Relaxed structures: La6InGe2

In La6InGe2, a fraction x of the Ge atoms was replaced by Pb. Every composition used one cell of 9 atoms with 2 of these sites, and the atoms and the lattice relaxed.

La6InPbGe (P-6), relaxed in PBEsol (VASP):
{"group": "P-6", "cell": {"a": 8.529, "c": 4.421}, "sites": [["Ge", "1f", "2/3", "1/3", 0.5], ["In", "1a", 0, 0, 0], ["La", "3j", 0.426, 0.0155, 0], ["La", "3k", 0.2826, 0.2684, 0.5], ["Pb", "1d", "1/3", "2/3", 0.5]]}

La6InPbGe (P-6), relaxed in r2SCAN+SOC (our DFT code):
{"group": "P-6", "cell": {"a": 8.61, "c": 4.583}, "sites": [["Ge", "1f", "2/3", "1/3", 0.5], ["In", "1a", 0, 0, 0], ["La", "3j", 0.4302, 0.0151, 0], ["La", "3k", 0.2825, 0.2682, 0.5], ["Pb", "1d", "1/3", "2/3", 0.5]]}

La6InPbGe (P-6), relaxed in HSE06 (our DFT code):
{"group": "P-6", "cell": {"a": 8.62, "c": 4.593}, "sites": [["Ge", "1f", "2/3", "1/3", 0.5], ["In", "1a", 0, 0, 0], ["La", "3j", 0.4285, 0.0145, 0], ["La", "3k", 0.2819, 0.2681, 0.5], ["Pb", "1d", "1/3", "2/3", 0.5]]}
